Crystal record: BaPbW2O6 (Fm-3m)

BaPbW2O6 was modelled from BaMoO3 (Pm-3m) by replacing Mo by W, then replacing 50% of the Ba by Pb in an ordered pattern.

How was it computed?
We optimised the atoms and lattice with plane-wave r2SCAN in our DFT code, keeping the symmetry. We then ran RPA@r2SCAN (VASP) on the result. For comparison we relaxed it with the hybrid HSE06 (our DFT code) and PBEsol (our DFT code).

Computing times, on virtual CPUs of a shared AMD EPYC server
Method | k-points | One run
r2SCAN (our DFT code) | 8×8×8 | 33 s on 1 CPU
r2SCAN (VASP) | 8×8×8 | not given
PBEsol (our DFT code) | 8×8×8 | 24 s on 1 CPU
MS0 (VASP) | 8×8×8 | not given
r2SCAN+rVV10 (our DFT code) | 8×8×8 | 26 s on 1 CPU
HSE06 (our DFT code) | 8×8×8 | 32 s on 8 CPUs
RPA@r2SCAN (VASP) | n/a | not given
One run is the wall time to compute the 10-atom cell from scratch, at fixed geometry with those k-points, plus any analysis of its bands, orbitals and charges, which differs between methods. The RPA's time for a cell covers about twenty starts of its program, on the primitive cell and several k-meshes, which count as one run.

A machine-learned potential finds that this structure, once disturbed, distorts and gains at least 13 meV per atom. The RPA's numerical error is about 5 meV per atom in a crystal with a clear gap and 15 in one without, or at times three times that, so it doesn't resolve smaller differences. HSE06 tends to make a metal's bands too wide and its moments too large, so a GGA is often nearer to measurement. The density of states is a broadened average over interpolated bands, and can be 20% or more from the value at the Fermi level itself.

Where are the atoms?
The crystal is cubic (Fm-3m). Its primitive cell in POSCAR format:
BaPbW2O6
1.0
4.0215 0 4.0215
0 4.0215 4.0215
-4.0215 0 4.0215
O W Pb Ba
6 2 1 1
Direct
0 0.5 0
0.5 0.5 0.5
0.5 0 0
0 0 0.5
0 0.5 0.5
0.5 0.5 0
0.25 0.5 0.75
0.75 0.5 0.25
0 0 0
0.5 0 0.5

What does the calculation predict?
Property | r2SCAN | HSE06 | PBEsol | RPA@r2SCAN
Formation energy (eV/atom) | −2.108 | −1.842 | −2.036 | −2.070
Volume per atom (Å³) | 13.01 | 12.86 | 12.81 | n/a
Bulk modulus (GPa) | n/a | 218 | 214 | n/a
Density of states within 0.4 eV of E_F (states/eV per atom) | 0.37 | 0.29 | 0.38 | n/a
Shear modulus (GPa) | n/a | 63 | 67 | n/a
Debye temperature from elasticity (K) | n/a | 351 | 362 | n/a

It has no band gap in r2SCAN, and the states at the Fermi level are mainly W d. It has none in HSE06 either.

What is known of its stability?
At 0 K, r2SCAN finds no imaginary vibration at the zone centre.